Relaxed structures: TiV2MoO10

One point defect at a time was put into TiV2MoO10: O vacancy (next to 1 Mo and 1 V); O vacancy (next to 1 Mo); V vacancy. The perfect cell has 28 atoms. Its lattice was held, and the atoms relaxed.

TiV2MoO10 (P4), relaxed in r2SCAN:
{"group": "P4", "cell": {"a": 6.589, "c": 4.128}, "sites": [["Mo", "1b", 0.5, 0.5, 0.8161], ["O", "1a", 0, 0, 0.7829], ["O", "1b", 0.5, 0.5, 0.2283], ["O", "4d", 0.0372, 0.2981, 0.2662], ["O", "4d", 0.2207, 0.5392, 0.7308], ["Ti", "1a", 0, 0, 0.1867], ["V", "2c", 0, 0.5, 0.4989]]}

TiV2MoO10 (P4), relaxed in PBEsol:
{"group": "P4", "cell": {"a": 6.667, "c": 4.067}, "sites": [["Mo", "1b", 0.5, 0.5, 0.8129], ["O", "1a", 0, 0, 0.7782], ["O", "1b", 0.5, 0.5, 0.2345], ["O", "4d", 0.0091, 0.2966, 0.2634], ["O", "4d", 0.2214, 0.5097, 0.733], ["Ti", "1a", 0, 0, 0.1905], ["V", "2c", 0, 0.5, 0.4991]]}

TiV2MoO10 (P4), relaxed in r2SCAN+rVV10:
{"group": "P4", "cell": {"a": 6.532, "c": 4.051}, "sites": [["Mo", "1b", 0.5, 0.5, 0.8191], ["O", "1a", 0, 0, 0.7715], ["O", "1b", 0.5, 0.5, 0.2401], ["O", "4d", 0.0492, 0.2988, 0.2616], ["O", "4d", 0.22, 0.5522, 0.735], ["Ti", "1a", 0, 0, 0.185], ["V", "2c", 0, 0.5, 0.4991]]}

A neutral O vacancy (next to 1 Mo and 1 V) in TiV2MoO10 (P4), 28-atom cell, spin-polarized, relaxed in r2SCAN:
27
Lattice="6.5891 0 4.128 0 6.5891 4.128 0 -6.5891 4.128" pbc="T T T"
Ti 0.15 -0.005 0.793
O 1.912 0.043 1.639
V 0.057 3.243 2.122
V 3.296 -0.03 2.618
O 1.394 -3.354 3.031
O 1.614 2.986 3.065
O 3.295 -1.618 3.399
O 1.977 0.279 4.589
O 4.617 0.277 4.587
O 3.297 3.819 5.003
O 3.297 -3.765 5.147
O 0.029 -4.639 5.215
O 0.157 -1.945 5.336
O 6.437 -1.945 5.335
V 3.297 0.148 5.63
V 6.537 -3.346 6.249
O 3.298 -1.329 6.699
O 3.298 1.438 6.709
O 4.981 -3.605 7.193
O 5.199 3.238 7.159
Mo 3.297 -2.943 7.445
O 0.521 -0.062 7.427
O 6.072 -0.065 7.431
Mo 3.297 3.148 7.596
Ti 6.442 -0.005 9.053
O 6.565 1.95 9.342
O 4.681 0.042 9.897

A neutral O vacancy (next to 1 Mo and 1 V) in TiV2MoO10 (P4), 28-atom cell, spin-polarized, relaxed in PBEsol (doubtful):
27
Lattice="6.6671 0 4.0665 0 6.6671 4.0665 0 -6.6671 4.0665" pbc="T T T"
Ti 0.124 0.032 0.811
O 1.972 0.14 1.641
V 0.006 3.311 2.052
V 3.334 0.01 2.611
O 1.461 -3.43 2.984
O 1.536 3.156 2.951
O 3.336 -1.641 3.188
O 2.004 0.185 4.611
O 4.671 0.182 4.616
O 3.336 3.494 4.926
O 0.005 -4.684 5.109
O 3.336 -3.664 5.058
O 0 1.984 5.11
O 0.031 -1.933 5.227
V 3.336 0.087 5.663
V 6.666 -3.355 6.118
O 3.334 -1.41 6.639
O 3.335 1.383 6.787
O 5.136 -3.508 7.017
O 5.21 3.236 7.051
Mo 3.336 -3.118 7.275
O 0.453 -0.013 7.306
O 6.218 -0.014 7.31
Mo 3.336 3.188 7.403
Ti 6.547 0.032 8.947
O 6.642 4.734 9.292
O 4.698 0.141 9.777

A neutral O vacancy (next to 1 Mo) in TiV2MoO10 (P4), 28-atom cell, spin-polarized, relaxed in r2SCAN:
{"group": "I4", "cell": {"a": 9.318, "c": 8.256}, "sites": [["Mo", "2a", 0, 0, 0.1429], ["Mo", "2a", 0, 0, 0.5867], ["O", "2a", 0, 0, 0.3737], ["O", "4b", 0, 0.5, 0.1063], ["O", "8c", 0.1078, 0.161, 0.642], ["O", "8c", 0.1258, 0.1638, 0.1272], ["O", "8c", 0.1259, 0.6724, 0.3674], ["O", "8c", 0.1285, 0.669, 0.8624], ["Ti", "4b", 0, 0.5, 0.4045], ["V", "8c", 0.2481, 0.2509, 0.7492]]}

A neutral O vacancy (next to 1 Mo) in TiV2MoO10 (P4), 28-atom cell, spin-polarized, relaxed in PBEsol:
{"group": "I4", "cell": {"a": 9.429, "c": 8.133}, "sites": [["Mo", "2a", 0, 0, 0.151], ["Mo", "2a", 0, 0, 0.5953], ["O", "2a", 0, 0, 0.3756], ["O", "4b", 0, 0.5, 0.1075], ["O", "8c", 0.1198, 0.1523, 0.6424], ["O", "8c", 0.1318, 0.1509, 0.124], ["O", "8c", 0.1341, 0.6629, 0.368], ["O", "8c", 0.1387, 0.6573, 0.8621], ["Ti", "4b", 0, 0.5, 0.4013], ["V", "8c", 0.2479, 0.7496, 0.2479]]}

A neutral O vacancy (next to 1 Mo) in TiV2MoO10 (P4), 28-atom cell, spin-polarized, relaxed in r2SCAN+rVV10:
{"group": "I4", "cell": {"a": 9.238, "c": 8.102}, "sites": [["Mo", "2a", 0, 0, 0.1345], ["Mo", "2a", 0, 0, 0.5859], ["O", "2a", 0, 0, 0.3695], ["O", "4b", 0, 0.5, 0.1118], ["O", "8c", 0.1014, 0.1668, 0.6431], ["O", "8c", 0.1201, 0.6791, 0.3695], ["O", "8c", 0.1216, 0.1694, 0.1226], ["O", "8c", 0.1245, 0.6739, 0.8644], ["Ti", "4b", 0, 0.5, 0.405], ["V", "8c", 0.2483, 0.2515, 0.7488]]}

A neutral V vacancy in TiV2MoO10 (P4), 28-atom cell, spin-polarized, relaxed in r2SCAN (doubtful: the result may have an error that comes from the set-up or the analysis):
27
Lattice="6.5891 0 4.128 0 6.5891 4.128 0 -6.5891 4.128" pbc="T T T"
O 1.22 -0.002 2.493
O 3.295 -2.851 4.839
O 3.295 2.846 4.839
O 0.091 -4.704 4.946
O 0.091 4.699 4.946
Ti 0.133 -0.002 5.105
O 1.905 -0.002 5.139
Ti 6.522 -0.002 5.292
O 4.687 -0.002 5.405
V 3.228 -0.002 6.304
O 3.455 -4.995 6.575
O 3.455 4.991 6.575
O 1.372 -3.319 6.96
O 5.176 -2.994 6.98
O 5.176 2.99 6.98
O 1.372 3.314 6.96
Mo 3.29 -3.472 7.266
O 3.128 -1.356 7.277
O 0.141 -0.002 7.26
O 6.536 -0.002 7.297
O 3.128 1.352 7.277
Mo 3.29 3.468 7.266
O 6.376 -1.887 9.304
O 6.376 1.882 9.304
V 6.55 -3.367 10.125
V 6.55 3.362 10.125
O 5.509 -0.002 10.887

A neutral V vacancy in TiV2MoO10 (P4), 28-atom cell, spin-polarized, relaxed in PBEsol (doubtful: the result may have an error that comes from the set-up or the analysis):
27
Lattice="6.6671 0 4.0665 0 6.6671 4.0665 0 -6.6671 4.0665" pbc="T T T"
O 1.254 -0.002 2.237
O 0.071 -0.002 3.03
O 3.27 -3.068 4.816
O 3.27 3.064 4.816
O 1.972 -0.002 4.863
Ti 0.228 -0.002 4.985
Ti 6.514 -0.002 5.087
O 4.7 -0.002 5.402
V 3.197 -0.002 6.166
O 3.55 -5.089 6.646
O 3.55 5.085 6.646
O 1.353 -3.464 6.835
O 1.353 3.46 6.835
O 5.18 -3.026 6.879
O 5.18 3.022 6.879
Mo 3.278 -3.504 7.149
O 3.059 -1.386 7.097
O 3.059 1.382 7.097
Mo 3.278 3.499 7.149
O 0.595 -0.002 7.164
O 6.608 -4.732 8.908
O 6.608 4.727 8.908
O 6.464 -1.859 9.232
O 6.464 1.855 9.232
V 6.569 -3.407 9.979
V 6.569 3.403 9.979
O 5.943 -0.002 11.042

A neutral V vacancy in TiV2MoO10 (P4), 28-atom cell, spin-polarized, relaxed in r2SCAN+rVV10 (doubtful: the result may have an error that comes from the set-up or the analysis):
27
Lattice="6.532 0 4.0509 0 6.532 4.0509 0 -6.532 4.0509" pbc="T T T"
O 1.294 -0.002 2.188
O 1.326 -3.063 2.765
O 1.326 3.058 2.765
O 0.09 -0.002 2.976
O 3.224 -2.922 4.832
O 1.943 -0.002 4.839
O 3.224 2.917 4.832
Ti 0.2 -0.002 4.934
Ti 6.395 -0.002 5.047
O 4.593 -0.002 5.43
V 3.1 -0.002 6.207
O 3.569 -5.026 6.603
O 3.569 5.021 6.603
O 5.083 -2.872 6.872
O 5.083 2.868 6.872
O 0.542 -0.002 7.09
Mo 3.232 -3.475 7.156
O 2.939 -1.366 7.158
O 2.939 1.361 7.158
Mo 3.232 3.471 7.156
O 6.473 -4.624 8.786
O 6.473 4.619 8.786
O 6.29 -1.837 9.182
O 6.29 1.833 9.182
V 6.431 -3.37 9.926
V 6.431 3.366 9.926
O 5.755 -0.002 10.973
